Computed properties of Zr3Ti2Se10 (C2/m)

This crystal was derived from Hf3Pt2Se10 (C2/m; itself made from HfSe2 by substitution) by replacing Hf by Zr, then replacing Pt by Ti.

r2SCAN+D3(BJ): meta-GGA DFT (VASP), gave the structure
HSE06+D3(BJ): hybrid DFT (VASP), at the r2SCAN+D3(BJ) geometry
rev-vdW-DF2: plane-wave DFT (VASP), relaxed for itself

Computing times, on virtual CPUs of a shared AMD EPYC server
Method | k-points | One run
r2SCAN+D3(BJ) (VASP) | 8×8×2 | 3.8 min on 16 CPUs
rev-vdW-DF2 (VASP) | 8×8×2 | 3.4 min on 12 CPUs
HSE06+D3(BJ) (VASP) | 5×5×1 | 25 min on 16 CPUs
One run is the wall time to compute the 15-atom cell from scratch, at fixed geometry with those k-points, plus any analysis of its bands, orbitals and charges, which differs between methods.

The density of states is a broadened average over interpolated bands, and can be 20% or more from the value at the Fermi level itself.

Method | Band gap (eV) | Formation energy (eV/atom) | Volume per atom (Å³) | Density of states within 0.4 eV of E_F (states/eV per atom)
r2SCAN+D3(BJ) | 0.18 | −1.455 | 24.15 | n/a
HSE06+D3(BJ) | 0.57 | n/a | n/a | n/a
rev-vdW-DF2 | 0.00 | −1.267 | 23.73 | 0.27

The r2SCAN+D3(BJ) gap is so narrow that the bands may be crossed or inverted.

The crystal is monoclinic (C2/m). Its primitive cell in POSCAR format:
Zr3Ti2Se10
1.0
0 -3.699 0
-6.9175 1.8495 0.0727
0.3404 0 -14.163
Se Zr Ti
10 3 2
Direct
0.6379 0.2758 0.9827
0.3621 0.7242 0.0173
0.2396 0.4791 0.7743
0.9647 0.9294 0.8119
0.83 0.66 0.5819
0.5718 0.1437 0.6074
0.4282 0.8563 0.3926
0.17 0.34 0.4181
0.0353 0.0706 0.1881
0.7604 0.5209 0.2257
0.3973 0.7945 0.2058
0 0 0
0.6027 0.2055 0.7942
0.201 0.4019 0.5949
0.799 0.5981 0.4051